Relaxed structures: Au5Cu3

Hydrostatic pressure was applied to Au5Cu3. The atoms and the lattice relaxed at each pressure.

Au5Cu3 (I4mm), relaxed in PBEsol:
{"group": "I4mm", "cell": {"a": 3.979, "c": 15.14}, "sites": [["Au", "2a", 0, 0, 0.2747], ["Au", "2a", 0, 0, 0.4998], ["Au", "2a", 0, 0, 0.7739], ["Au", "4b", 0, 0.5, 0.1322], ["Cu", "2a", 0, 0, 0.0032], ["Cu", "4b", 0, 0.5, 0.3913]]}

Au5Cu3 (I4mm), at 2 GPa, relaxed in r2SCAN:
{"group": "I4mm", "cell": {"a": 3.995, "c": 15.215}, "sites": [["Au", "2a", 0, 0, 0.2752], ["Au", "2a", 0, 0, 0.4992], ["Au", "2a", 0, 0, 0.7748], ["Au", "4b", 0, 0.5, 0.1318], ["Cu", "2a", 0, 0, 0.0027], ["Cu", "4b", 0, 0.5, 0.3915]]}

Au5Cu3 (I4mm), at 2 GPa, relaxed in PBEsol:
{"group": "I4mm", "cell": {"a": 3.967, "c": 15.064}, "sites": [["Au", "2a", 0, 0, 0.2747], ["Au", "2a", 0, 0, 0.4998], ["Au", "2a", 0, 0, 0.7739], ["Au", "4b", 0, 0.5, 0.1322], ["Cu", "2a", 0, 0, 0.003], ["Cu", "4b", 0, 0.5, 0.3914]]}

Au5Cu3 (I4mm), at 2 GPa, relaxed in HSE06:
{"group": "I4mm", "cell": {"a": 4.008, "c": 15.301}, "sites": [["Au", "2a", 0, 0, 0.2742], ["Au", "2a", 0, 0, 0.5004], ["Au", "2a", 0, 0, 0.7725], ["Au", "4b", 0, 0.5, 0.1326], ["Cu", "2a", 0, 0, 0.005], ["Cu", "4b", 0, 0.5, 0.3908]]}

Au5Cu3 (I4mm), at 2 GPa, relaxed in HSE03:
{"group": "I4mm", "cell": {"a": 3.986, "c": 15.508}, "sites": [["Au", "2a", 0, 0, 0.2744], ["Au", "2a", 0, 0, 0.5004], ["Au", "2a", 0, 0, 0.7723], ["Au", "4b", 0, 0.5, 0.1325], ["Cu", "2a", 0, 0, 0.0049], ["Cu", "4b", 0, 0.5, 0.3908]]}

Au5Cu3 (I4mm), at 4 GPa, relaxed in r2SCAN:
{"group": "I4mm", "cell": {"a": 3.982, "c": 15.133}, "sites": [["Au", "2a", 0, 0, 0.2752], ["Au", "2a", 0, 0, 0.4992], ["Au", "2a", 0, 0, 0.7748], ["Au", "4b", 0, 0.5, 0.1318], ["Cu", "2a", 0, 0, 0.0025], ["Cu", "4b", 0, 0.5, 0.3916]]}

Au5Cu3 (I4mm), at 4 GPa, relaxed in PBEsol:
{"group": "I4mm", "cell": {"a": 3.955, "c": 14.99}, "sites": [["Au", "2a", 0, 0, 0.2746], ["Au", "2a", 0, 0, 0.4998], ["Au", "2a", 0, 0, 0.774], ["Au", "4b", 0, 0.5, 0.1322], ["Cu", "2a", 0, 0, 0.0028], ["Cu", "4b", 0, 0.5, 0.3914]]}

Au5Cu3 (I4mm), at 4 GPa, relaxed in HSE06:
{"group": "I4mm", "cell": {"a": 4.044, "c": 14.823}, "sites": [["Au", "2a", 0, 0, 0.2742], ["Au", "2a", 0, 0, 0.5], ["Au", "2a", 0, 0, 0.7733], ["Au", "4b", 0, 0.5, 0.1325], ["Cu", "2a", 0, 0, 0.0041], ["Cu", "4b", 0, 0.5, 0.391]]}

Au5Cu3 (I4mm), at 8 GPa, relaxed in r2SCAN:
{"group": "I4mm", "cell": {"a": 3.959, "c": 14.985}, "sites": [["Au", "2a", 0, 0, 0.2751], ["Au", "2a", 0, 0, 0.4993], ["Au", "2a", 0, 0, 0.7748], ["Au", "4b", 0, 0.5, 0.1319], ["Cu", "2a", 0, 0, 0.0023], ["Cu", "4b", 0, 0.5, 0.3916]]}

Au5Cu3 (I4mm), at 8 GPa, relaxed in PBEsol:
{"group": "I4mm", "cell": {"a": 3.934, "c": 14.854}, "sites": [["Au", "2a", 0, 0, 0.2746], ["Au", "2a", 0, 0, 0.4998], ["Au", "2a", 0, 0, 0.7741], ["Au", "4b", 0, 0.5, 0.1322], ["Cu", "2a", 0, 0, 0.0026], ["Cu", "4b", 0, 0.5, 0.3915]]}

Au5Cu3 (I4mm), at 8 GPa, relaxed in HSE06:
{"group": "I4mm", "cell": {"a": 4.015, "c": 14.696}, "sites": [["Au", "2a", 0, 0, 0.2743], ["Au", "2a", 0, 0, 0.4999], ["Au", "2a", 0, 0, 0.7735], ["Au", "4b", 0, 0.5, 0.1325], ["Cu", "2a", 0, 0, 0.0037], ["Cu", "4b", 0, 0.5, 0.3911]]}

Au5Cu3 (I4mm), at 8 GPa, relaxed in HSE03:
{"group": "I4mm", "cell": {"a": 4.018, "c": 14.701}, "sites": [["Au", "2a", 0, 0, 0.2743], ["Au", "2a", 0, 0, 0.4999], ["Au", "2a", 0, 0, 0.7736], ["Au", "4b", 0, 0.5, 0.1325], ["Cu", "2a", 0, 0, 0.0036], ["Cu", "4b", 0, 0.5, 0.3912]]}
